Relaxed structures: RuAl

In RuAl, every Al atom was replaced by Ti or Ga. Each began in the structure of RuAl, and the atoms and the lattice relaxed within its symmetry.

RuGa (Pm-3m), held on the lattice of RuAl, relaxed in r2SCAN (GPAW):
{"group": "Pm-3m", "cell": {"a": 2.988}, "sites": [["Ga", "1a", 0, 0, 0], ["Ru", "1b", 0.5, 0.5, 0.5]]}
